Tetragonal SrPbSn2O6 from first principles

SrPbSn2O6 was built from SrPbTi2O6 (I4mm; itself made from PbTiO3 by substitution) by replacing Ti by Sn.

VASP relaxed the cell in PBE, with PBE PAW potentials (O, Sr_sv, Sn_d, Pb_d), a 520 eV cutoff, Gaussian smearing of 0.02 eV. A copy was also relaxed with the machine-learned potential MACE-MPA-0.

Computing times, on virtual CPUs of a shared server
Method | k-points | One run
PBE (VASP) | 7×7×7 | 5.1 min on 1 CPU
MACE-MPA-0 | n/a | under 1 s on 1 CPU
One run is the wall time to compute the 10-atom cell from scratch, at fixed geometry with those k-points, plus any analysis of its bands, orbitals and charges, which differs between methods.

A machine-learned potential finds that this structure, once disturbed, distorts and gains at least 33 meV per atom. Spin-orbit coupling is left out of the properties listed below, though the crystal holds Pb.

The crystal is tetragonal (I4mm). Its primitive cell in JSON:
{"lattice_angstrom": [[-2.9176, 2.9176, 4.1487], [2.9176, -2.9176, 4.1487], [2.9176, 2.9176, -4.1487]], "species": ["O", "O", "O", "O", "O", "O", "Sn", "Sn", "Sr", "Pb"], "fractional": [[0.5098, 0.9974, 0.0], [0.5098, 0.5098, 0.5124], [0.0184, 0.5184, 0.5], [0.9974, 0.5098, 0.0], [0.9974, 0.9974, 0.4876], [0.5184, 0.0184, 0.5], [0.7731, 0.2731, 0.5], [0.2731, 0.7731, 0.5], [0.0355, 0.0355, 0.0], [0.5573, 0.5573, 0.0]]}

Band gap (eV): PBE gives 0.91
Formation energy (eV/atom): PBE gives −1.773, MACE-MPA-0 gives −1.934
Volume per atom (Å³): PBE gives 14.13, MACE-MPA-0 gives 14.12
Harmonic-mean electron mass (m_e): PBE gives 0.218

In PBE the gap is direct; the valence edge is mainly O p; the conduction edge is mainly Sn s. Local-orbital optB88-vdW in the program SIESTA disagrees on the band gap, giving 0.60 eV.

At 0 K, MACE-MPA-0 finds it unstable, with imaginary vibration at the zone centre (down to 142i cm⁻¹).